Relaxed structures: Si5C3Ge2

Films of Si5C3Ge2 with (100) faces were cut to different thicknesses. Each has the bulk's composition, and bare surfaces. Indices refer to the conventional cell of the ordered crystal (C2). The in-plane lattice was held at the bulk's, and all atoms relaxed.

The (100) surface of Si5C3Ge2 (C2), 3.8 Å film, relaxed in PBEsol (GPAW):
10
Lattice="7.5493 0 0 0 4.8256 0 0 0 15.9772" pbc="T T F"
Ge 7.42 1.206 6.575
Si 3.166 2.754 6.824
Si 5.396 0.514 7.804
C 1.791 3.567 7.827
C 3.668 1.28 7.989
Si 7.443 3.147 7.989
C 5.546 3.567 8.15
Si 1.941 0.514 8.173
Si 4.171 2.754 9.153
Ge 7.466 1.206 9.402

The (100) surface of Si5C3Ge2 (C2), 7.6 Å film, relaxed in PBEsol (GPAW):
20
Lattice="7.5493 0 0 0 4.8256 0 0 0 19.7922" pbc="T T F"
Ge 7.127 1.06 6.567
Si 3.28 3.049 7.255
Si 4.975 0.021 7.478
C 1.681 3.793 7.551
Si 7.425 3.226 7.709
C 3.78 1.408 8.067
Si 2.301 0.357 8.619
C 5.865 3.749 8.826
Ge 0.361 1.447 9.298
Si 4.662 2.399 9.492
Si 6.344 4.812 10.3
Ge 3.095 3.859 10.494
C 5.14 1.336 10.966
Si 1.155 2.77 11.173
C 7.225 3.821 11.725
Si 3.581 0.813 12.083
C 1.775 1.38 12.241
Si 6.03 2.434 12.314
Si 0.176 0.636 12.537
Ge 3.878 3.472 13.225

The (100) surface of Si5C3Ge2 (C2), 11.4 Å film, relaxed in PBEsol (GPAW):
30
Lattice="7.5493 0 0 0 4.8256 0 0 0 23.6072" pbc="T T F"
Ge 6.972 1.017 6.134
Si 3.105 3.135 7.199
C 1.415 3.915 7.262
Si 4.949 0.067 7.463
Si 7.339 2.991 7.743
C 3.693 1.487 8.029
Si 2.208 0.327 8.465
C 5.851 3.782 8.841
Ge 0.453 1.448 9.435
Si 4.621 2.443 9.486
Ge 2.935 3.862 10.317
Si 6.448 0.006 10.37
C 5.191 1.399 10.986
Si 1.19 2.625 11.306
Si 3.562 0.691 11.804
C 7.337 3.827 11.804
Si 5.934 2.625 12.301
C 1.934 1.399 12.621
Si 0.676 0.006 13.237
Ge 4.19 3.862 13.29
Si 2.503 2.443 14.121
Ge 6.672 1.448 14.172
C 1.274 3.782 14.766
Si 4.917 0.327 15.142
C 3.432 1.487 15.578
Si 7.335 2.991 15.864
Si 2.176 0.067 16.145
C 5.709 3.915 16.345
Si 4.019 3.135 16.408
Ge 0.153 1.017 17.473

The (100) surface of Si5C3Ge2 (C2), 15.3 Å film, relaxed in PBEsol (GPAW):
40
Lattice="7.5493 0 0 0 4.8256 0 0 0 27.4222" pbc="T T F"
Ge 6.993 1.008 6.133
Si 3.099 3.143 7.169
C 1.409 3.922 7.268
Si 4.95 0.075 7.45
Si 7.346 2.977 7.757
C 3.684 1.498 8.004
Si 2.211 0.335 8.467
C 5.85 3.781 8.824
Ge 0.47 1.454 9.464
Si 4.608 2.451 9.463
Ge 2.942 3.887 10.328
Si 6.447 0.001 10.355
C 5.181 1.391 10.94
Si 1.212 2.643 11.331
Si 3.579 0.697 11.847
C 7.339 3.829 11.808
Si 5.927 2.598 12.245
C 1.955 1.443 12.667
Si 0.678 0.059 13.221
Ge 4.235 3.824 13.289
Ge 6.558 1.411 14.133
Si 2.565 2.472 14.201
C 1.289 3.856 14.756
Si 4.866 0.185 15.177
C 3.454 1.417 15.615
Si 7.213 3.11 15.575
Si 2.031 0.23 16.091
C 5.612 3.804 16.482
Ge 0.301 1.474 17.094
Si 4.345 2.414 17.068
Si 6.185 0.039 17.959
Ge 2.774 3.867 17.958
C 4.943 1.369 18.598
Si 1.033 2.748 18.955
C 7.109 3.911 19.419
Si 3.447 0.565 19.665
Si 5.843 2.488 19.972
C 1.834 1.509 20.155
Si 0.145 0.73 20.253
Ge 3.8 3.42 21.289
